Monoclinic AuBO2 from first principles

This crystal was modelled from AgBO2 (Cc) by replacing Ag by Au. Relaxed with PBEsol (Quantum ESPRESSO) in place of PBEsol (our DFT code), this cell has proportions that differ by 4%, so its geometry is uncertain.

How was it computed?
r2SCAN: meta-GGA DFT (our DFT code), gave the structure
G0W0@r2SCAN: many-body GW (VASP), at the r2SCAN geometry

Computing times, on virtual CPUs of a shared AMD EPYC server
Method | k-points | One run
r2SCAN (our DFT code) | 7×7×6 | 80 s on 1 CPU
MGGAC (VASP) | 7×7×6 | not given
mBJ (VASP) | 7×7×6 | not given
M11 (VASP) | 4×4×3 | not given
HSE06 (our DFT code) | 4×4×3 | 30 s on 1 CPU
G0W0@r2SCAN (VASP) | 5×5×3 | not given
evGW0@r2SCAN (VASP) | 4×4×3 | not given
G0W0+BSE (VASP) | 6×6×6 | not given
One run is the wall time to compute the 8-atom cell from scratch, at fixed geometry with those k-points, plus any analysis of its bands, orbitals and charges, which differs between methods. The time of a method with +BSE in its name includes its semilocal bands and screening, but not the run whose gap it borrows.

The G0W0@r2SCAN gap is rough, as its basis and k-mesh aren't fully converged.

Where are the atoms?
The crystal is monoclinic (Cc). Its primitive cell in JSON:
{"lattice_angstrom": [[2.0701, -6.2736, 0.1347], [2.0701, 6.2736, 0.1347], [-0.5486, 0.0, 4.3951]], "species": ["B", "B", "O", "O", "O", "O", "Au", "Au"], "fractional": [[0.8066, 0.9028, 0.3799], [0.9028, 0.8066, 0.8799], [0.8807, 0.9468, 0.6855], [0.9468, 0.8807, 0.1855], [0.5862, 0.8723, 0.2771], [0.8723, 0.5862, 0.7771], [0.7411, 0.241, 0.034], [0.241, 0.7411, 0.534]]}

What is known of its stability?
At 0 K, r2SCAN finds no imaginary vibration at the zone centre.

What does the calculation predict?
Band gap (eV): r2SCAN gives 1.40, G0W0@r2SCAN gives 2.73
Formation energy (eV/atom): r2SCAN gives −1.483
Volume per atom (Å³): r2SCAN gives 14.39
Mean static permittivity: r2SCAN gives 5.3

In r2SCAN the gap is indirect; the valence edge is mainly Au d and O p. In Quantum ESPRESSO, PBEsol gives a volume per atom of 13.76 Å³ (while in our DFT code it gives 14.07 Å³). The self-consistent evGW0@r2SCAN in the program VASP gives a band gap of 2.96 eV. M11 typically makes a semiconductor's gap 4.2 eV too wide. The hybrid M11 in the program VASP disagrees on the band gap, giving 7.71 eV. The machine-learned potential MACE-MPA-0 disagrees on the volume per atom, giving 16.03 Å³. r2SCAN+D3(BJ) in our DFT code has no result, as it relaxes the parent to another structure. Excitons were added by the Bethe-Salpeter equation (G0W0+BSE, in VASP), on r2SCAN bands moved rigidly to the gap of G0W0@r2SCAN. In tests, such excitons' binding energies lay 10 to 90% above those of published calculations. The ions are held still. In a polar crystal their screening weakens the real binding, at times severalfold if it is well under 1 eV. In G0W0+BSE, the lowest direct exciton's binding energy is 0.50 eV. The binding energy counts from the smallest direct gap, and that exciton is dark or weak.